Relaxed structures: Y2AgCd

Biaxial strain was applied to Y2AgCd in the (001) plane. Positive strain is tensile. The atoms and the rest of the lattice relaxed, so that the only stress is the imposed one.

Y2AgCd (P4/mmm), relaxed in PBEsol (VASP):
{"group": "P4/mmm", "cell": {"a": 3.615, "c": 7.344}, "sites": [["Ag", "1c", 0.5, 0.5, 0], ["Cd", "1d", 0.5, 0.5, 0.5], ["Y", "2g", 0, 0, 0.2398]]}

Y2AgCd (P4/mmm), relaxed in mBEEF (VASP):
{"group": "P4/mmm", "cell": {"a": 3.674, "c": 7.446}, "sites": [["Ag", "1c", 0.5, 0.5, 0], ["Cd", "1d", 0.5, 0.5, 0.5], ["Y", "2g", 0, 0, 0.2398]]}

Y2AgCd (P4/mmm), relaxed in BLYP (SIESTA):
{"group": "P4/mmm", "cell": {"a": 3.71, "c": 7.524}, "sites": [["Ag", "1c", 0.5, 0.5, 0], ["Cd", "1d", 0.5, 0.5, 0.5], ["Y", "2g", 0, 0, 0.2407]]}

Y2AgCd (P4/mmm), +1.2% biaxial strain in the (001) plane, relaxed in r2SCAN (VASP):
{"group": "P4/mmm", "cell": {"a": 3.706, "c": 7.351}, "sites": [["Ag", "1c", 0.5, 0.5, 0], ["Cd", "1d", 0.5, 0.5, 0.5], ["Y", "2g", 0, 0, 0.24]]}

Y2AgCd (P4/mmm), +1.2% biaxial strain in the (001) plane, relaxed in PBEsol (VASP):
{"group": "P4/mmm", "cell": {"a": 3.659, "c": 7.234}, "sites": [["Ag", "1c", 0.5, 0.5, 0], ["Cd", "1d", 0.5, 0.5, 0.5], ["Y", "2g", 0, 0, 0.2404]]}

Y2AgCd (P4/mmm), +1.2% biaxial strain in the (001) plane, relaxed in mBEEF (VASP):
{"group": "P4/mmm", "cell": {"a": 3.718, "c": 7.374}, "sites": [["Ag", "1c", 0.5, 0.5, 0], ["Cd", "1d", 0.5, 0.5, 0.5], ["Y", "2g", 0, 0, 0.2399]]}

Y2AgCd (P4/mmm), +1.2% biaxial strain in the (001) plane, relaxed in BLYP (SIESTA):
{"group": "P4/mmm", "cell": {"a": 3.754, "c": 7.415}, "sites": [["Ag", "1c", 0.5, 0.5, 0], ["Cd", "1d", 0.5, 0.5, 0.5], ["Y", "2g", 0, 0, 0.2414]]}

Y2AgCd (P4/mmm), +2.4% biaxial strain in the (001) plane, relaxed in r2SCAN (VASP):
{"group": "P4/mmm", "cell": {"a": 3.75, "c": 7.268}, "sites": [["Ag", "1c", 0.5, 0.5, 0], ["Cd", "1d", 0.5, 0.5, 0.5], ["Y", "2g", 0, 0, 0.2407]]}

Y2AgCd (P4/mmm), +2.4% biaxial strain in the (001) plane, relaxed in PBEsol (VASP):
{"group": "P4/mmm", "cell": {"a": 3.702, "c": 7.13}, "sites": [["Ag", "1c", 0.5, 0.5, 0], ["Cd", "1d", 0.5, 0.5, 0.5], ["Y", "2g", 0, 0, 0.2413]]}

Y2AgCd (P4/mmm), +2.4% biaxial strain in the (001) plane, relaxed in mBEEF (VASP):
{"group": "P4/mmm", "cell": {"a": 3.762, "c": 7.302}, "sites": [["Ag", "1c", 0.5, 0.5, 0], ["Cd", "1d", 0.5, 0.5, 0.5], ["Y", "2g", 0, 0, 0.2402]]}

Y2AgCd (P4/mmm), +2.4% biaxial strain in the (001) plane, relaxed in BLYP (SIESTA):
{"group": "P4/mmm", "cell": {"a": 3.799, "c": 7.307}, "sites": [["Ag", "1c", 0.5, 0.5, 0], ["Cd", "1d", 0.5, 0.5, 0.5], ["Y", "2g", 0, 0, 0.2422]]}

Y2AgCd (P4/mmm), +3.6% biaxial strain in the (001) plane, relaxed in r2SCAN (VASP):
{"group": "P4/mmm", "cell": {"a": 3.794, "c": 7.17}, "sites": [["Ag", "1c", 0.5, 0.5, 0], ["Cd", "1d", 0.5, 0.5, 0.5], ["Y", "2g", 0, 0, 0.2416]]}

Y2AgCd (P4/mmm), +3.6% biaxial strain in the (001) plane, relaxed in PBEsol (VASP):
{"group": "P4/mmm", "cell": {"a": 3.745, "c": 7.023}, "sites": [["Ag", "1c", 0.5, 0.5, 0], ["Cd", "1d", 0.5, 0.5, 0.5], ["Y", "2g", 0, 0, 0.2422]]}

Y2AgCd (P4/mmm), +3.6% biaxial strain in the (001) plane, relaxed in mBEEF (VASP):
{"group": "P4/mmm", "cell": {"a": 3.806, "c": 7.219}, "sites": [["Ag", "1c", 0.5, 0.5, 0], ["Cd", "1d", 0.5, 0.5, 0.5], ["Y", "2g", 0, 0, 0.2409]]}

Y2AgCd (P4/mmm), +3.6% biaxial strain in the (001) plane, relaxed in BLYP (SIESTA):
{"group": "P4/mmm", "cell": {"a": 3.843, "c": 7.21}, "sites": [["Ag", "1c", 0.5, 0.5, 0], ["Cd", "1d", 0.5, 0.5, 0.5], ["Y", "2g", 0, 0, 0.2431]]}

Y2AgCd (P4/mmm), +3.6% biaxial strain in the (001) plane, other dimensions held, relaxed in r2SCAN (VASP):
{"group": "P4/mmm", "cell": {"a": 3.794, "c": 7.436}, "sites": [["Ag", "1c", 0.5, 0.5, 0], ["Cd", "1d", 0.5, 0.5, 0.5], ["Y", "2g", 0, 0, 0.2399]]}

Y2AgCd (P4/mmm), +3.6% biaxial strain in the (001) plane, other dimensions held, relaxed in PBEsol (VASP):
{"group": "P4/mmm", "cell": {"a": 3.745, "c": 7.344}, "sites": [["Ag", "1c", 0.5, 0.5, 0], ["Cd", "1d", 0.5, 0.5, 0.5], ["Y", "2g", 0, 0, 0.2401]]}

Y2AgCd (P4/mmm), +3.6% biaxial strain in the (001) plane, other dimensions held, relaxed in mBEEF (VASP):
{"group": "P4/mmm", "cell": {"a": 3.806, "c": 7.447}, "sites": [["Ag", "1c", 0.5, 0.5, 0], ["Cd", "1d", 0.5, 0.5, 0.5], ["Y", "2g", 0, 0, 0.2401]]}

Y2AgCd (P4/mmm), +3.6% biaxial strain in the (001) plane, other dimensions held, relaxed in BLYP (SIESTA):
{"group": "P4/mmm", "cell": {"a": 3.843, "c": 7.523}, "sites": [["Ag", "1c", 0.5, 0.5, 0], ["Cd", "1d", 0.5, 0.5, 0.5], ["Y", "2g", 0, 0, 0.2412]]}
